Relaxed structures from a DFT study of GaN (P63mc) with S on 1.39% of the N sites (6.1×10²⁰ cm⁻³); periodic array of neutral dopants, at the undoped r2SCAN lattice

They can include metastable forms, forms that only their symmetry keeps from distorting, and reference structures, such as a clean host or a free molecule. Many lattices were held, and may come from another functional.

A doped cell (72 Ga, 71 N and 1 S atoms), relaxed in r2SCAN on the undoped crystal's lattice:
144
Lattice="0 11.0292 0 -9.5516 5.5146 0 0 0 15.5533" pbc="T T T"
S 0 1.838 1.929
N -1.616 4.642 1.949
N -6.316 7.35 1.949
N -3.184 7.353 1.938
N -1.62 10.067 1.949
N -7.936 10.156 1.949
N -6.368 12.867 1.938
N -3.236 12.865 1.949
N -7.931 15.581 1.949
N -4.765 4.589 1.952
N 0 7.365 1.952
N -4.786 10.104 1.952
Ga -3.18 3.674 2.604
Ga -4.733 6.421 2.597
Ga -1.603 6.477 2.597
Ga -6.372 9.189 2.604
Ga -3.216 9.16 2.597
Ga 0 9.195 2.604
Ga -4.819 11.936 2.597
Ga -7.949 11.992 2.597
Ga -6.335 14.674 2.597
Ga 0 3.954 2.696
Ga -7.719 6.295 2.696
Ga -1.833 11.809 2.696
N -4.771 6.432 4.549
N -1.593 6.439 4.549
N -3.188 9.188 4.549
N -4.781 11.947 4.549
N -7.959 11.953 4.549
N -6.364 14.702 4.549
N -3.179 3.674 4.553
N 0 3.706 4.594
N -7.934 6.419 4.594
N -6.372 9.188 4.553
N 0 9.196 4.553
N -1.618 11.933 4.594
Ga 0 1.838 5.18
Ga -4.776 4.595 5.193
Ga -1.61 4.611 5.222
Ga -6.345 7.361 5.222
Ga -3.184 7.353 5.2
Ga 0 7.353 5.193
Ga -7.941 10.126 5.222
Ga -4.776 10.11 5.193
Ga -1.596 10.086 5.222
Ga -6.368 12.867 5.2
Ga -3.207 12.876 5.222
Ga -7.955 15.601 5.222
N 0 1.838 7.13
N -4.777 4.596 7.14
N -3.184 7.353 7.145
N 0 7.352 7.14
N -4.775 10.111 7.14
N -6.368 12.867 7.145
N -3.189 1.84 7.159
N -1.596 4.599 7.159
N -6.362 7.355 7.159
N -7.955 10.114 7.159
N -1.593 10.104 7.159
N -7.959 15.619 7.159
Ga -1.591 0.919 7.781
Ga -6.362 3.674 7.787
Ga -3.19 3.68 7.789
Ga 0 3.676 7.781
Ga -7.96 6.434 7.781
Ga -4.771 6.43 7.787
Ga -1.591 6.44 7.787
Ga -6.362 9.194 7.789
Ga -3.19 9.188 7.787
Ga 0 9.184 7.789
Ga -4.781 11.945 7.787
Ga -7.96 11.955 7.787
N -1.593 0.919 9.733
N -6.363 3.674 9.733
N -3.188 3.679 9.733
N 0 3.677 9.733
N -7.959 6.433 9.733
N -4.772 6.431 9.733
N -1.591 6.439 9.733
N -6.364 9.193 9.733
N -3.188 9.189 9.733
N 0 9.186 9.733
N -4.78 11.945 9.733
N -7.96 11.953 9.733
Ga 0 1.838 10.364
Ga -4.777 4.596 10.373
Ga -1.598 4.6 10.357
Ga -6.361 7.355 10.357
Ga -3.184 7.353 10.37
Ga 0 7.352 10.373
Ga -7.954 10.115 10.357
Ga -4.775 10.111 10.373
Ga -1.593 10.103 10.357
Ga -6.368 12.867 10.37
Ga -3.191 12.87 10.357
Ga -7.958 15.617 10.357
N 0 1.838 12.33
N -4.775 4.595 12.323
N -1.604 4.605 12.306
N -6.354 7.358 12.306
N -3.184 7.353 12.321
N 0 7.354 12.323
N -7.948 10.12 12.306
N -4.777 10.11 12.323
N -1.594 10.095 12.306
N -6.368 12.867 12.321
N -3.198 12.873 12.306
N -7.957 15.61 12.306
Ga 0 3.71 12.901
Ga -7.93 6.417 12.901
Ga -1.621 11.931 12.901
Ga -6.363 3.673 12.954
Ga -3.184 3.676 12.954
Ga -4.77 6.432 12.954
Ga -1.593 6.439 12.954
Ga -6.368 9.191 12.954
Ga -3.188 9.187 12.954
Ga 0 9.191 12.954
Ga -4.781 11.946 12.954
Ga -7.959 11.954 12.954
N -6.362 3.675 14.908
N -3.177 3.672 14.913
N 0 3.714 14.857
N -7.927 6.415 14.857
N -4.772 6.429 14.908
N -1.59 6.44 14.908
N -6.375 9.187 14.913
N -3.19 9.19 14.908
N 0 9.2 14.913
N -4.78 11.944 14.908
N -1.625 11.929 14.857
N -7.962 11.954 14.908
Ga 0 1.838 15.212
Ga -4.771 4.593 15.547
Ga -1.593 4.605 15.54
Ga -6.359 7.349 15.54
Ga -3.184 7.353 15.538
Ga 0 7.359 15.547
Ga -7.958 10.12 15.54
Ga -4.781 10.107 15.547
Ga -1.6 10.104 15.54
Ga -6.368 12.867 15.538
Ga -3.193 12.864 15.54
Ga -7.952 15.619 15.54
